Relaxed structures: SrCaCu2O4

In SrCaCu2O4, every O atom was replaced by S or Se. Each began in the structure of SrCaCu2O4, and the atoms and the lattice relaxed within its symmetry.

SrCaCu2O4 (P4/mmm), relaxed in PBE (GPAW):
{"group": "P4/mmm", "cell": {"a": 3.925, "c": 6.693}, "sites": [["Ca", "1d", 0.5, 0.5, 0.5], ["Cu", "2g", 0, 0, 0.2694], ["O", "4i", 0, 0.5, 0.2631], ["Sr", "1c", 0.5, 0.5, 0]]}
